Relaxed structures: Mo2Se3Te

One point defect at a time was put into Mo2Se3Te: Se vacancy (site 1 of 3); Mo vacancy (next to 2 Mo, 5 Se and 1 Te); Se-on-Te antisite. The perfect cell has 24 atoms. Its lattice was held, and the atoms relaxed.

A neutral Se vacancy (site 1 of 3) in Mo2Se3Te (Pm), 24-atom cell, relaxed in r2SCAN+D3(BJ):
23
Lattice="-6.1308 0 6.5642 6.0584 0 6.6812 -6.0946 6.637 -0.0585" pbc="T T T"
Te -3.748 3.274 1.474
Se -0.631 1.667 1.754
Se -1.658 0 4.641
Se -1.679 3.437 4.698
Se -4.695 1.633 5.168
Se -4.61 5.016 5.202
Se 1.485 1.621 5.261
Mo -8.387 4.997 6.343
Mo -2.293 1.64 6.401
Mo 3.829 1.572 6.522
Mo -2.266 5.065 6.464
Mo -0.051 0 6.6
Mo -6.137 3.317 6.554
Mo -0.043 3.32 6.613
Te -3.765 0 8.122
Te -3.784 3.363 8.096
Te 2.248 0 8.227
Se -0.709 1.649 8.343
Se -6.804 4.988 8.284
Se -0.667 4.97 8.377
Se -1.715 3.2 11.32
Se -4.732 5.004 11.791
Mo -0.072 0 13.232

A neutral Se vacancy (site 1 of 3) in Mo2Se3Te (Pm), 24-atom cell, relaxed in rVV10:
23
Lattice="-6.2471 0 6.557 6.1697 0 6.6706 -6.2084 6.7526 -0.0568" pbc="T T T"
Te -3.818 3.345 1.496
Se -0.637 1.703 1.786
Se -1.7 0 4.595
Se -1.719 3.498 4.658
Se -4.791 1.658 5.138
Se 1.517 1.65 5.226
Se -4.691 5.103 5.169
Mo -8.544 5.088 6.333
Mo -2.335 1.664 6.389
Mo 3.9 1.607 6.516
Mo -6.255 3.382 6.543
Mo -2.309 5.145 6.46
Mo -0.052 0 6.582
Mo -0.046 3.37 6.6
Mo 6.152 0 6.658
Te -3.832 0 8.144
Te -3.857 3.408 8.109
Te 2.292 0 8.235
Se -6.927 5.082 8.306
Se -0.718 1.67 8.363
Se -0.676 5.05 8.4
Se -1.757 3.255 11.272
Se -4.829 5.094 11.752

A neutral Mo vacancy (next to 2 Mo, 5 Se and 1 Te) in Mo2Se3Te (Pm), 24-atom cell, relaxed in r2SCAN+D3(BJ):
23
Lattice="-6.1308 0 6.5642 6.0584 0 6.6812 -6.0946 6.637 -0.0585" pbc="T T T"
Te -3.743 3.37 1.591
Se -0.683 1.659 1.692
Se -1.607 0 4.697
Se -1.562 3.344 4.704
Se -4.603 1.73 5.225
Se -4.62 4.964 5.219
Se 1.475 1.673 5.278
Mo -2.245 1.738 6.413
Mo -8.34 4.899 6.354
Mo 3.821 1.692 6.543
Mo -2.274 4.945 6.485
Mo -6.126 3.372 6.644
Mo -0.037 0 6.653
Mo -0.031 3.265 6.702
Te -4.319 0 7.17
Te 2.305 0 8.225
Te -3.779 3.267 8.213
Se -0.719 4.978 8.315
Se -0.722 1.611 8.412
Se -6.817 5.026 8.354
Se -1.598 3.293 11.326
Se -1.652 0 11.455
Se -4.639 4.907 11.848

A neutral Mo vacancy (next to 2 Mo, 5 Se and 1 Te) in Mo2Se3Te (Pm), 24-atom cell, relaxed in rVV10:
23
Lattice="-6.2471 0 6.557 6.1697 0 6.6706 -6.2084 6.7526 -0.0568" pbc="T T T"
Te -3.817 3.418 1.617
Se -0.685 1.692 1.711
Se -1.653 0 4.661
Se -1.599 3.392 4.657
Se 1.501 1.699 5.232
Se -4.696 1.757 5.21
Se -4.707 5.054 5.175
Mo -8.5 4.985 6.348
Mo -2.292 1.768 6.404
Mo 3.898 1.741 6.53
Mo -2.31 5.011 6.473
Mo -0.041 0 6.64
Mo -6.24 3.447 6.631
Mo -0.032 3.306 6.688
Te -4.37 0 7.235
Te 2.348 0 8.233
Te -3.855 3.334 8.231
Se -0.724 5.06 8.325
Se -0.738 1.634 8.433
Se -6.946 5.119 8.376
Se -1.637 3.361 11.271
Se -1.707 0 11.416
Se -4.735 4.996 11.824

A neutral Se-on-Te antisite in Mo2Se3Te (Pm), 24-atom cell, relaxed in r2SCAN+D3(BJ):
24
Lattice="-6.1308 0 6.5642 6.0584 0 6.6812 -6.0946 6.637 -0.0585" pbc="T T T"
Te -3.769 3.308 1.513
Se -0.598 1.641 1.736
Se -1.667 0 4.69
Se -1.673 3.314 4.696
Se -4.663 1.687 5.151
Se -4.658 4.991 5.2
Se 1.437 1.646 5.259
Mo -2.315 1.654 6.44
Mo -8.409 4.983 6.381
Mo -2.269 4.983 6.443
Mo -6.086 0 6.531
Mo 3.826 1.654 6.502
Mo -0.056 0 6.641
Mo -6.136 3.325 6.572
Mo -0.042 3.312 6.631
Se -3.788 0 7.89
Te -3.805 3.329 8.135
Te 2.289 0 8.209
Se -6.806 4.98 8.317
Se -0.711 1.657 8.375
Se -0.634 4.996 8.359
Se -1.707 0 11.308
Se -1.709 3.323 11.319
Se -4.699 4.95 11.774

A neutral Se-on-Te antisite in Mo2Se3Te (Pm), 24-atom cell, relaxed in rVV10:
24
Lattice="-6.2471 0 6.557 6.1697 0 6.6706 -6.2084 6.7526 -0.0568" pbc="T T T"
Te -3.839 3.375 1.537
Se -0.606 1.669 1.77
Se -1.699 0 4.645
Se -1.713 3.373 4.661
Se -4.752 1.713 5.119
Se 1.463 1.677 5.23
Se -4.746 5.075 5.173
Mo -2.356 1.675 6.429
Mo -8.565 5.077 6.372
Mo -2.313 5.073 6.44
Mo -6.206 0 6.522
Mo 3.895 1.68 6.497
Mo -0.057 0 6.627
Mo -6.253 3.375 6.563
Mo -0.045 3.378 6.619
Se -3.858 0 7.905
Te 2.329 0 8.226
Te -3.877 3.378 8.151
Se -6.93 5.066 8.336
Se -0.721 1.687 8.392
Se -0.644 5.084 8.383
Se -1.752 0 11.261
Se -1.752 3.379 11.275
Se -4.791 5.039 11.733
